Relaxed structures: NaBr

A uniaxial stress strained NaBr along [001]. Positive strain is tensile. The atoms and the rest of the lattice relaxed, so that the only stress is the imposed one.

NaBr (Fm-3m), relaxed in r2SCAN+D3(BJ) (GPAW):
{"group": "Fm-3m", "cell": {"a": 5.893}, "sites": [["Br", "4b", 0, 0, 0.5], ["Na", "4a", 0, 0, 0]]}

NaBr (Fm-3m), -2% uniaxial strain along [001], relaxed in r2SCAN (VASP):
{"group": "I4/mmm", "cell": {"a": 4.208, "c": 5.813}, "sites": [["Br", "2b", 0, 0, 0.5], ["Na", "2a", 0, 0, 0]]}

NaBr (Fm-3m), -2% uniaxial strain along [001], relaxed in PBEsol (VASP):
{"group": "I4/mmm", "cell": {"a": 4.197, "c": 5.797}, "sites": [["Br", "2b", 0, 0, 0.5], ["Na", "2a", 0, 0, 0]]}

NaBr (Fm-3m), -2% uniaxial strain along [001], relaxed in WC (Quantum ESPRESSO):
{"group": "I4/mmm", "cell": {"a": 4.223, "c": 5.832}, "sites": [["Br", "2b", 0, 0, 0.5], ["Na", "2a", 0, 0, 0]]}

NaBr (Fm-3m), -2% uniaxial strain along [001], relaxed in r2SCAN+D3(BJ) (GPAW):
{"group": "I4/mmm", "cell": {"a": 4.179, "c": 5.775}, "sites": [["Br", "2b", 0, 0, 0.5], ["Na", "2a", 0, 0, 0]]}

NaBr (Fm-3m), -1% uniaxial strain along [001], relaxed in r2SCAN (VASP):
{"group": "I4/mmm", "cell": {"a": 4.201, "c": 5.873}, "sites": [["Br", "2b", 0, 0, 0.5], ["Na", "2a", 0, 0, 0]]}

NaBr (Fm-3m), -1% uniaxial strain along [001], relaxed in PBEsol (VASP):
{"group": "I4/mmm", "cell": {"a": 4.19, "c": 5.856}, "sites": [["Br", "2b", 0, 0, 0.5], ["Na", "2a", 0, 0, 0]]}

NaBr (Fm-3m), -1% uniaxial strain along [001], relaxed in WC (Quantum ESPRESSO):
{"group": "I4/mmm", "cell": {"a": 4.215, "c": 5.892}, "sites": [["Br", "2b", 0, 0, 0.5], ["Na", "2a", 0, 0, 0]]}

NaBr (Fm-3m), -1% uniaxial strain along [001], relaxed in r2SCAN+D3(BJ) (GPAW):
{"group": "I4/mmm", "cell": {"a": 4.173, "c": 5.834}, "sites": [["Br", "2b", 0, 0, 0.5], ["Na", "2a", 0, 0, 0]]}

NaBr (Fm-3m), +1% uniaxial strain along [001], relaxed in r2SCAN (VASP):
{"group": "I4/mmm", "cell": {"a": 4.187, "c": 5.991}, "sites": [["Br", "2b", 0, 0, 0.5], ["Na", "2a", 0, 0, 0]]}

NaBr (Fm-3m), +1% uniaxial strain along [001], relaxed in PBEsol (VASP):
{"group": "I4/mmm", "cell": {"a": 4.176, "c": 5.975}, "sites": [["Br", "2b", 0, 0, 0.5], ["Na", "2a", 0, 0, 0]]}

NaBr (Fm-3m), +1% uniaxial strain along [001], relaxed in WC (Quantum ESPRESSO):
{"group": "I4/mmm", "cell": {"a": 4.201, "c": 6.011}, "sites": [["Br", "2b", 0, 0, 0.5], ["Na", "2a", 0, 0, 0]]}

NaBr (Fm-3m), +1% uniaxial strain along [001], relaxed in r2SCAN+D3(BJ) (GPAW):
{"group": "I4/mmm", "cell": {"a": 4.161, "c": 5.952}, "sites": [["Br", "2b", 0, 0, 0.5], ["Na", "2a", 0, 0, 0]]}

NaBr (Fm-3m), +2% uniaxial strain along [001], relaxed in r2SCAN (VASP):
{"group": "I4/mmm", "cell": {"a": 4.179, "c": 6.051}, "sites": [["Br", "2b", 0, 0, 0.5], ["Na", "2a", 0, 0, 0]]}

NaBr (Fm-3m), +2% uniaxial strain along [001], relaxed in PBEsol (VASP):
{"group": "I4/mmm", "cell": {"a": 4.17, "c": 6.034}, "sites": [["Br", "2b", 0, 0, 0.5], ["Na", "2a", 0, 0, 0]]}

NaBr (Fm-3m), +2% uniaxial strain along [001], relaxed in WC (Quantum ESPRESSO):
{"group": "I4/mmm", "cell": {"a": 4.194, "c": 6.07}, "sites": [["Br", "2b", 0, 0, 0.5], ["Na", "2a", 0, 0, 0]]}

NaBr (Fm-3m), +2% uniaxial strain along [001], relaxed in r2SCAN+D3(BJ) (GPAW):
{"group": "I4/mmm", "cell": {"a": 4.155, "c": 6.011}, "sites": [["Br", "2b", 0, 0, 0.5], ["Na", "2a", 0, 0, 0]]}

NaBr (Fm-3m), +2% uniaxial strain along [001], other dimensions held, relaxed in r2SCAN (VASP):
{"group": "I4/mmm", "cell": {"a": 4.194, "c": 6.051}, "sites": [["Br", "2b", 0, 0, 0.5], ["Na", "2a", 0, 0, 0]]}

NaBr (Fm-3m), +2% uniaxial strain along [001], other dimensions held, relaxed in PBEsol (VASP):
{"group": "I4/mmm", "cell": {"a": 4.183, "c": 6.034}, "sites": [["Br", "2b", 0, 0, 0.5], ["Na", "2a", 0, 0, 0]]}

NaBr (Fm-3m), +2% uniaxial strain along [001], other dimensions held, relaxed in WC (Quantum ESPRESSO):
{"group": "I4/mmm", "cell": {"a": 4.208, "c": 6.07}, "sites": [["Br", "2b", 0, 0, 0.5], ["Na", "2a", 0, 0, 0]]}

NaBr (Fm-3m), +2% uniaxial strain along [001], other dimensions held, relaxed in r2SCAN+D3(BJ) (GPAW):
{"group": "I4/mmm", "cell": {"a": 4.167, "c": 6.011}, "sites": [["Br", "2b", 0, 0, 0.5], ["Na", "2a", 0, 0, 0]]}
